Relaxed structures: RbYIn2I6

One point defect at a time was put into RbYIn2I6: In vacancy (site 2 of 2); I vacancy (2-fold site); Y interstitial. The perfect cell has 30 atoms. Its lattice was held, and the atoms relaxed.

A neutral In vacancy (site 2 of 2) in RbYIn2I6 (R3), 30-atom cell, spin-polarized, relaxed in r2SCAN (VASP):
29
Lattice="-4.3238 7.489 0 4.3238 7.489 0 0 0 -22.3723" pbc="T T T"
In 0 9.985 -21.942
Rb 0 0 -21.724
I -1.369 2.854 -19.714
I 2.537 4.876 -19.714
I -1.168 7.248 -19.714
Y 0 4.993 -18.111
Rb 0 9.985 -17.475
I 0.953 2.831 -16.09
I -2.348 5.248 -16.09
I 1.396 6.898 -16.09
In 0 4.993 -14.125
I -1.027 2.427 -12.324
I 2.735 5.387 -12.324
I -1.709 7.165 -12.324
In 0 9.985 -10.885
Y 0 0 -10.777
I 1.972 8.011 -8.875
I -2.695 9.264 -8.875
I 0.723 12.68 -8.875
Rb 0 4.993 -8.144
In 0 0 -6.36
I -0.795 7.531 -5.295
I 2.523 10.524 -5.295
I -1.728 11.901 -5.295
Y 0 9.985 -3.692
In 0 4.993 -3.138
I 1.539 8.09 -1.819
I -2.411 9.6 -1.819
I 0.872 12.266 -1.819

A neutral In vacancy (site 2 of 2) in RbYIn2I6 (R3), 30-atom cell, spin-polarized, relaxed in PBEsol (VASP):
29
Lattice="-4.232 7.33 0 4.232 7.33 0 0 0 -22.01" pbc="T T T"
In 0 9.773 -21.498
Rb 0 0 -21.39
I -1.419 2.797 -19.417
I 2.519 4.702 -19.417
I -1.1 7.16 -19.417
Y 0 4.887 -17.836
Rb 0 9.773 -17.052
I 0.84 2.709 -15.866
I -2.305 5.248 -15.866
I 1.466 6.703 -15.866
In 0 4.887 -13.871
I -1.113 2.347 -12.198
I 2.756 5.192 -12.198
I -1.643 7.121 -12.198
In 0 9.773 -10.728
Y 0 0 -10.638
I 1.9 7.819 -8.771
I -2.642 9.105 -8.771
I 0.742 12.396 -8.771
Rb 0 4.887 -7.855
In 0 0 -6.317
I -0.907 7.397 -5.181
I 2.511 10.176 -5.181
I -1.604 11.747 -5.181
Y 0 9.773 -3.586
In 0 4.887 -3.091
I 1.392 7.797 -1.746
I -2.408 9.556 -1.746
I 1.016 11.967 -1.746

A neutral I vacancy (2-fold site) in RbYIn2I6 (R3), 30-atom cell, spin-polarized, relaxed in r2SCAN (VASP):
29
Lattice="-4.3238 7.489 0 4.3238 7.489 0 0 0 -22.3723" pbc="T T T"
In 0.003 10.252 -21.989
Rb -0.018 0.091 -21.852
I -1.307 3.26 -19.7
I 2.556 5.215 -19.655
I -1.092 7.625 -19.69
Y 0.039 5.358 -17.943
In 0.136 0.458 -17.823
Rb 0.071 10.423 -17.391
I 0.97 3.112 -16.111
I -2.337 5.791 -16.132
I 1.567 7.341 -16.102
In 0.67 5.992 -13.157
I -0.578 12.806 -12.906
I -0.896 2.301 -11.908
In 0.374 8.93 -11.484
Y 3.832 7.107 -10.558
I -2.638 8.465 -9.027
I 0.341 12.142 -8.938
I 1.577 7.53 -8.687
Rb -0.243 4.123 -8.438
In 0.048 14.241 -6.415
I 2.298 4.093 -5.418
I 2.351 10.435 -5.322
I -0.889 7.388 -5.203
Y -0.15 9.908 -3.722
In -0.205 4.872 -3.171
I 0.657 12.408 -2.079
I 1.424 8.186 -1.723
I -2.46 9.66 -1.713

A neutral I vacancy (2-fold site) in RbYIn2I6 (R3), 30-atom cell, spin-polarized, relaxed in PBEsol (VASP):
29
Lattice="-4.232 7.33 0 4.232 7.33 0 0 0 -22.01" pbc="T T T"
Rb -0.015 0.076 -21.579
In 0.007 10.012 -21.563
I -1.337 3.184 -19.342
I 2.528 5.096 -19.313
I -1.094 7.51 -19.341
In 0.114 0.464 -17.577
Y 0.022 5.261 -17.629
Rb 0.047 10.235 -16.961
I 0.869 3.051 -15.786
I -2.291 5.762 -15.798
I 1.586 7.176 -15.821
In 0.533 5.902 -12.982
I -0.716 12.341 -12.712
I -0.866 2.277 -11.771
In 0.326 8.854 -11.214
Y 3.715 6.909 -10.479
I -2.515 8.251 -9.031
I 0.338 11.835 -8.861
I 1.567 7.397 -8.535
Rb -0.222 4.002 -8.309
In 0.026 14.106 -6.434
I -1.839 11.449 -5.328
I -0.963 7.267 -5.172
I 2.458 9.998 -5.17
Y -0.095 9.678 -3.655
In -0.106 4.811 -3.17
I 0.861 12.058 -1.989
I -2.425 9.619 -1.681
I 1.226 7.816 -1.64

A neutral Y interstitial in RbYIn2I6 (R3), 30-atom cell, spin-polarized, relaxed in r2SCAN (VASP):
31
Lattice="-4.3238 7.489 0 4.3238 7.489 0 0 0 -22.3723" pbc="T T T"
In 0.153 10.301 -21.537
I -0.519 2.923 -20.181
I 2.912 5.946 -20.182
I -1.311 7.307 -20.25
Y 0.38 5.348 -18.662
In -3.894 7.879 -18.129
I 1.819 3.393 -16.742
I -1.991 5.143 -16.713
I 1.413 7.465 -16.652
Rb 0.47 10.278 -14.748
In 0.421 5.342 -14.415
I -2.292 7.477 -12.744
I 2.229 8.177 -12.177
I -1.178 11.633 -11.94
Y -0.224 7.762 -10.501
Y 0.079 13.739 -10.141
I -1.373 4.851 -10.027
In 0.139 10.625 -9.176
I -2.754 8.721 -8.957
I 1.829 6.731 -8.492
In 0.892 13.077 -7.014
Rb 0.279 3.731 -6.802
I 1.196 9.833 -5.793
I 2.851 5.496 -4.818
In -1.28 6.2 -4.638
I -2.864 8.845 -4.326
Y -0.453 10.554 -3.334
I -2.632 4.785 -2.007
I 0.621 8.206 -1.761
I 2.006 3.706 -1.067
Rb -0.01 0.485 -0.856

A neutral Y interstitial in RbYIn2I6 (R3), 30-atom cell, spin-polarized, relaxed in PBEsol (VASP):
31
Lattice="-4.232 7.33 0 4.232 7.33 0 0 0 -22.01" pbc="T T T"
In 0.278 10.143 -21.345
I -0.616 2.959 -19.737
I 3.052 5.48 -19.7
I -0.878 7.328 -19.733
Y 0.509 5.207 -18.155
In -3.674 7.702 -17.924
I 1.484 3.083 -16.159
I -1.832 5.431 -16.233
I 1.916 7.065 -16.144
Rb 0.564 10.06 -14.842
In 0.538 5.271 -13.849
I -2.384 7.311 -12.556
I 2.213 8.003 -12.041
I -1.055 11.255 -11.881
Y -0.259 7.636 -10.416
Y 0.053 13.492 -10.141
I -1.383 4.763 -9.92
In 0.12 10.416 -8.996
I -2.691 8.519 -8.787
I 1.77 6.574 -8.447
In 0.824 12.837 -6.958
Rb 0.149 3.672 -6.751
I 0.973 9.58 -5.805
I 2.652 5.451 -4.797
In -1.23 6.179 -4.558
I -3.014 8.678 -4.276
Y -0.612 10.354 -3.353
I -2.644 4.662 -2.058
I 0.452 7.958 -1.892
I 1.87 3.639 -1.028
Rb -0.165 0.454 -0.879
